Relaxed structures: Li2SiO3

In Li2SiO3, one Li atom in 12 was replaced by Zn or Cd. All runs used one cell of 36 atoms, in which the atoms and the lattice relaxed.

Zn substituting for Li in Li2SiO3 (Cmc21), 1 in 12, relaxed in r2SCAN:
36
Lattice="0.0421 -5.4295 -4.7244 -4.7149 2.7434 -4.7155 4.7143 2.6945 -4.7428" pbc="T T T"
O 0.042 0.627 -13.477
Si 0.085 0.941 -11.826
O 0.009 -0.588 -11.14
Si 0.035 -0.929 -9.492
Li 3.137 -0.814 -9.546
Li 1.668 1.874 -9.491
Li -3.026 -0.827 -9.417
Li -1.635 1.904 -9.425
Si -0.01 4.511 -9.449
O 1.436 -1.699 -9.27
O -1.307 -1.687 -9.082
O 0.03 0.584 -8.754
Zn 1.684 -1.896 -7.156
Li -1.566 -1.867 -7.145
Li 3.069 0.846 -7.121
Li -3.061 0.869 -7.113
Si -0.016 0.937 -7.103
Li 1.657 3.547 -7.104
Li -1.607 3.567 -7.139
O -1.362 1.737 -6.776
O -1.289 -3.731 -6.691
O -3.255 -1.032 -6.718
O 3.482 -0.992 -6.667
O 1.358 1.655 -6.72
O 1.452 -3.879 -6.633
O -0.165 -0.54 -6.319
Li 1.647 1.824 -4.832
Li -1.655 1.895 -4.801
Si -0.031 -0.912 -4.692
O -1.371 -1.674 -4.275
O 1.342 -1.665 -4.346
O 3.34 1.038 -4.338
O -3.36 1.066 -4.335
O 0.006 0.622 -3.992
Si -0.001 0.903 -2.343
O -0.041 -0.629 -1.646

Zn substituting for Li in Li2SiO3 (Cmc21), 1 in 12, relaxed in LDA:
36
Lattice="0.0364 -5.3409 -4.6652 -4.6481 2.6939 -4.6561 4.6505 2.6535 -4.6817" pbc="T T T"
O 0.034 0.639 -13.329
Si 0.077 0.934 -11.678
O 0.008 -0.606 -11.022
Si 0.028 -0.922 -9.372
Li 3.095 -0.811 -9.421
Li 1.643 1.837 -9.369
Li -2.991 -0.825 -9.289
Li -1.608 1.857 -9.3
Si -0.007 4.427 -9.333
O 1.428 -1.681 -9.126
O -1.312 -1.67 -8.955
O 0.025 0.605 -8.67
Zn 1.655 -1.858 -7.063
Li -1.555 -1.831 -7.053
Li 3.032 0.847 -7.028
Li -3.022 0.862 -7.013
Si -0.011 0.931 -7.018
Li -1.578 3.512 -7.043
Li 1.634 3.498 -7.024
O -1.357 1.71 -6.666
O -1.298 -3.659 -6.603
O -3.205 -1.002 -6.622
O 3.402 -0.966 -6.569
O 1.359 1.645 -6.629
O 1.44 -3.798 -6.539
O -0.141 -0.568 -6.273
Li 1.623 1.785 -4.766
Li -1.621 1.85 -4.731
Si -0.026 -0.911 -4.637
O 1.344 -1.653 -4.274
O -3.294 1.035 -4.274
O 3.28 1.009 -4.273
O -1.367 -1.661 -4.218
O 0.007 0.636 -3.972
Si -0.003 0.902 -2.322
O -0.04 -0.638 -1.651

Cd substituting for Li in Li2SiO3 (Cmc21), 1 in 12, relaxed in r2SCAN:
36
Lattice="0.0189 -5.4646 -4.7149 -4.7526 2.7745 -4.7444 4.7561 2.7547 -4.7593" pbc="T T T"
O -0.009 0.702 -13.505
Si 0.09 1.044 -11.86
O -0.114 -0.477 -11.19
Si 0.004 -0.879 -9.569
Li 3.135 -0.739 -9.614
O 1.422 -1.636 -9.503
Li 1.683 1.953 -9.531
Si -0.054 4.603 -9.464
Li -3.068 -0.865 -9.391
Li -1.637 2.001 -9.426
O -1.299 -1.678 -9.108
O 0.025 0.602 -8.771
Li -1.56 -1.879 -7.181
Cd 1.727 -1.915 -7.159
Li 3.105 0.931 -7.156
Li -3.08 0.864 -7.139
Si -0.02 0.959 -7.127
Li -1.64 3.596 -7.141
Li 1.669 3.62 -7.072
O -3.238 -1.07 -6.774
O -1.374 1.746 -6.798
O 1.358 1.68 -6.762
O -1.299 -3.734 -6.725
O 3.642 -0.802 -6.599
O 1.425 -4.072 -6.515
O -0.148 -0.515 -6.326
Li 1.66 1.888 -4.884
Li -1.702 1.941 -4.815
Si -0.031 -0.905 -4.696
O 1.343 -1.678 -4.37
O -3.432 1.101 -4.358
O -1.383 -1.661 -4.304
O 3.337 1.107 -4.286
O 0.024 0.61 -3.977
Si -0.015 0.865 -2.321
O -0.153 -0.657 -1.623

Cd substituting for Li in Li2SiO3 (Cmc21), 1 in 12, relaxed in LDA:
36
Lattice="0.0233 -5.3725 -4.6594 -4.6834 2.7254 -4.6813 4.6888 2.7017 -4.7004" pbc="T T T"
O 0.001 0.704 -13.36
Si 0.093 1.023 -11.716
O -0.094 -0.508 -11.076
Li 3.104 -0.749 -9.486
O 1.428 -1.634 -9.371
Si 0.01 -0.882 -9.449
Li 1.656 1.901 -9.407
Si -0.044 4.506 -9.351
Li -3.018 -0.851 -9.267
Li -1.612 1.943 -9.299
O -1.294 -1.664 -8.982
O 0.025 0.615 -8.689
Cd 1.694 -1.872 -7.072
Li -1.538 -1.84 -7.088
Li 3.058 0.914 -7.06
Li -1.603 3.545 -7.053
Li -3.043 0.865 -7.036
Si -0.019 0.95 -7.043
Li 1.648 3.558 -6.991
O -3.179 -1.033 -6.675
O -1.369 1.728 -6.702
O 1.356 1.659 -6.669
O -1.293 -3.661 -6.633
O 3.569 -0.795 -6.504
O 1.433 -3.985 -6.432
O -0.159 -0.534 -6.268
Li 1.629 1.833 -4.813
Li -1.668 1.892 -4.75
Si -0.032 -0.902 -4.638
O 1.341 -1.662 -4.302
O -3.359 1.066 -4.29
O -1.38 -1.649 -4.235
O 3.278 1.07 -4.236
O 0.025 0.628 -3.956
Si -0.009 0.867 -2.301
O -0.131 -0.666 -1.631
